Orthorhombic PtIrAgCu5 from first principles

This crystal was derived from PtNiAgCu5 (Pmm2; itself made from PtCu3 by substitution) by replacing Ni by Ir.

VASP relaxed the cell in PBEsol, with PBE PAW potentials (Cu, Ag, Ir, Pt), a 500 eV cutoff, Gaussian smearing of 0.1 eV. A copy was also relaxed with the machine-learned potential PET-OMat-S.

Computing times, on virtual CPUs of a shared server
Method | k-points | One run
PBEsol (VASP) | 9×10×5 | 1.9 min on 2 CPUs
r2SCAN+rVV10 (VASP) | 9×10×5 | 5.9 min on 4 CPUs
PET-OMat-S | n/a | under 1 s on 1 CPU
One run is the wall time to compute the 8-atom cell from scratch, at fixed geometry with those k-points, plus any analysis of its bands, orbitals and charges, which differs between methods.

The cell's proportions changed by 52% as it relaxed. The density of states is a broadened average over interpolated bands, and can be 20% or more from the value at the Fermi level itself.

Orthorhombic, Pmm2 (No. 25), with a = 2.777 Å, b = 4.287 Å, c = 8.646 Å
Ir 1a (0, 0, 0.978)
Cu 1c (1/2, 0, 0.225), 1d (1/2, 1/2, 0.006), 1c (1/2, 0, 0.732), 1b (0, 1/2, 0.773), 1d (1/2, 1/2, 0.535)
Ag 1b (0, 1/2, 0.268)
Pt 1a (0, 0, 0.483)

Method | Formation energy (eV/atom) | Volume per atom (Å³) | Density of states at E_F (states/eV per atom)
PBEsol | 0.037 | 12.87 | 0.47
PET-OMat-S | 0.024 | 13.41 | n/a

It has no band gap in PBEsol, and the states at the Fermi level are mainly Ir d and Cu d.

At 0 K, PET-OMat-S finds a vibration that is very soft or unstable. In PBEsol it is unstable against its elements.